Relaxed structures: Ge3N4

One point defect at a time was put into Ge3N4: N vacancy (site 2 of 2); Ge vacancy; F interstitial. The perfect cell has 28 atoms. Its lattice was held, and the atoms relaxed.

A neutral N vacancy (site 2 of 2) in Ge3N4 (P63/m), 28-atom cell, spin-polarized, relaxed in PBE:
27
Lattice="0 0 -6.2282 4.0647 -7.0403 0 -4.0647 -7.0403 0" pbc="T T T"
N 0.014 -4.679 -5.46
N -1.129 -11.752 -5.449
N 2.608 -9.194 -5.43
N -1.486 -7.235 -5.433
Ge 1.453 -5.845 -5.449
Ge -1.709 -5.369 -5.449
Ge 0.33 -2.818 -5.401
Ge -0.259 -11.248 -3.893
N -0.058 -9.411 -3.893
Ge 1.682 -8.709 -3.893
Ge -1.56 -8.3 -3.893
N 1.504 -6.852 -3.893
N -2.608 -4.911 -3.893
N 2.608 -9.194 -2.355
N -1.486 -7.235 -2.352
Ge 0.33 -2.818 -2.385
N -1.129 -11.752 -2.336
Ge 1.453 -5.845 -2.336
Ge -1.709 -5.369 -2.337
N 0.014 -4.679 -2.325
Ge -0.263 -11.21 -0.779
N 0.012 -9.38 -0.779
Ge 1.743 -8.703 -0.779
Ge -1.46 -8.244 -0.779
N 1.486 -6.852 -0.779
N -2.611 -4.905 -0.779
N 1.11 -2.294 -0.779

A neutral F interstitial in Ge3N4 (P63/m), 28-atom cell, spin-polarized, relaxed in PBE:
29
Lattice="0 0 -6.2282 4.0647 -7.0403 0 -4.0647 -7.0403 0" pbc="T T T"
N -1.099 -11.79 -5.459
N 2.609 -9.149 -5.46
N -1.483 -7.23 -5.459
Ge 1.468 -5.846 -5.459
Ge -1.739 -5.396 -5.459
N -0.009 -4.701 -5.46
Ge 0.265 -2.857 -5.459
N -0.021 -9.389 -3.956
Ge -0.261 -11.242 -3.9
Ge 1.697 -8.68 -3.897
Ge -1.482 -8.228 -3.899
N 1.466 -6.83 -3.893
N -2.612 -4.93 -3.905
N 1.185 -2.421 -3.925
N -1.117 -11.733 -2.345
N 2.384 -9.443 -2.345
N -1.287 -7.212 -2.345
Ge 1.439 -5.787 -2.345
Ge -1.691 -5.353 -2.345
N 0.01 -4.578 -2.345
Ge 0.198 -2.529 -2.345
F 0.091 -0.579 -2.346
Ge -0.261 -11.242 -0.791
Ge 1.697 -8.68 -0.794
Ge -1.482 -8.228 -0.792
N 1.466 -6.83 -0.797
N -2.612 -4.93 -0.786
N 1.186 -2.421 -0.766
N -0.021 -9.389 -0.735
